Relaxed structures: LiO

In LiO, every Li atom was replaced by Na or K. Each began in the structure of LiO, and the atoms and the lattice relaxed within its symmetry.

LiO (P63/mmc), relaxed in LDA (VASP):
{"group": "P6_3/mmc", "cell": {"a": 3.075, "c": 7.428}, "sites": [["Li", "2a", 0, 0, 0], ["Li", "2c", "1/3", "2/3", 0.25], ["O", "4f", "1/3", "2/3", 0.6479]]}

NaO (P63/mmc), relaxed in LDA (VASP):
{"group": "P6_3/mmc", "cell": {"a": 3.627, "c": 8.115}, "sites": [["Na", "2a", 0, 0, 0], ["Na", "2c", "1/3", "2/3", 0.25], ["O", "4f", "1/3", "2/3", 0.6556]]}

KO (P63/mmc), relaxed in r2SCAN (our DFT code):
{"group": "P6_3/mmc", "cell": {"a": 4.305, "c": 8.786}, "sites": [["K", "2a", 0, 0, 0], ["K", "2c", "1/3", "2/3", 0.25], ["O", "4f", "1/3", "2/3", 0.663]]}

KO (P63/mmc), relaxed in vdW-DF3-opt2 (Quantum ESPRESSO):
{"group": "P6_3/mmc", "cell": {"a": 4.29, "c": 8.693}, "sites": [["K", "2a", 0, 0, 0], ["K", "2c", "1/3", "2/3", 0.25], ["O", "4f", "1/3", "2/3", 0.6607]]}
